Relaxed structures: Sn5Ge2Si3

In Sn5Ge2Si3, every Si atom was replaced by C or Pb. Each began in the structure of Sn5Ge2Si3, and the atoms and the lattice relaxed within its symmetry.

Sn5Ge2Si3 (Imm2), relaxed in BEEF-vdW (VASP):
{"group": "Imm2", "cell": {"a": 4.298, "b": 4.351, "c": 31.109}, "sites": [["Ge", "2a", 0, 0, 0.7612], ["Ge", "2b", 0, 0.5, 0.3063], ["Si", "2a", 0, 0, 0.9456], ["Si", "2b", 0, 0.5, 0.4854], ["Si", "2b", 0, 0.5, 0.9066], ["Sn", "2a", 0, 0, 0.1506], ["Sn", "2a", 0, 0, 0.3573], ["Sn", "2a", 0, 0, 0.5337], ["Sn", "2b", 0, 0.5, 0.0932], ["Sn", "2b", 0, 0.5, 0.7102]]}

Sn5Ge2Pb3 (Imm2), relaxed in PBEsol (our DFT code):
{"group": "Imm2", "cell": {"a": 4.542, "b": 4.572, "c": 32.891}, "sites": [["Ge", "2a", 0, 0, 0.7532], ["Ge", "2b", 0, 0.5, 0.291], ["Pb", "2a", 0, 0, 0.9456], ["Pb", "2b", 0, 0.5, 0.5034], ["Pb", "2b", 0, 0.5, 0.8891], ["Sn", "2a", 0, 0, 0.1585], ["Sn", "2a", 0, 0, 0.3349], ["Sn", "2a", 0, 0, 0.557], ["Sn", "2b", 0, 0.5, 0.1081], ["Sn", "2b", 0, 0.5, 0.7093]]}

Sn5Ge2Pb3 (Imm2), relaxed in BEEF-vdW (VASP):
{"group": "Imm2", "cell": {"a": 4.653, "b": 4.684, "c": 34.217}, "sites": [["Ge", "2a", 0, 0, 0.2906], ["Ge", "2b", 0, 0.5, 0.7525], ["Pb", "2a", 0, 0, 0.5044], ["Pb", "2a", 0, 0, 0.8885], ["Pb", "2b", 0, 0.5, 0.9456], ["Sn", "2a", 0, 0, 0.1087], ["Sn", "2a", 0, 0, 0.7088], ["Sn", "2b", 0, 0.5, 0.1586], ["Sn", "2b", 0, 0.5, 0.3342], ["Sn", "2b", 0, 0.5, 0.5581]]}

Sn5Ge2Pb3 (Imm2), relaxed in HSE06 (our DFT code):
{"group": "Imm2", "cell": {"a": 4.57, "b": 4.581, "c": 32.902}, "sites": [["Ge", "2a", 0, 0, 0.7529], ["Ge", "2b", 0, 0.5, 0.2917], ["Pb", "2a", 0, 0, 0.946], ["Pb", "2b", 0, 0.5, 0.5031], ["Pb", "2b", 0, 0.5, 0.8898], ["Sn", "2a", 0, 0, 0.1579], ["Sn", "2a", 0, 0, 0.336], ["Sn", "2a", 0, 0, 0.5566], ["Sn", "2b", 0, 0.5, 0.1074], ["Sn", "2b", 0, 0.5, 0.7086]]}

Sn5Ge2Pb3 (Imm2), relaxed in HISS (our DFT code):
{"group": "Imm2", "cell": {"a": 4.538, "b": 4.554, "c": 32.527}, "sites": [["Ge", "2a", 0, 0, 0.708], ["Ge", "2b", 0, 0.5, 0.7469], ["Pb", "2a", 0, 0, 0.1099], ["Pb", "2a", 0, 0, 0.4975], ["Pb", "2b", 0, 0.5, 0.5536], ["Sn", "2a", 0, 0, 0.2917], ["Sn", "2a", 0, 0, 0.8931], ["Sn", "2b", 0, 0.5, 0.1632], ["Sn", "2b", 0, 0.5, 0.3423], ["Sn", "2b", 0, 0.5, 0.9438]]}
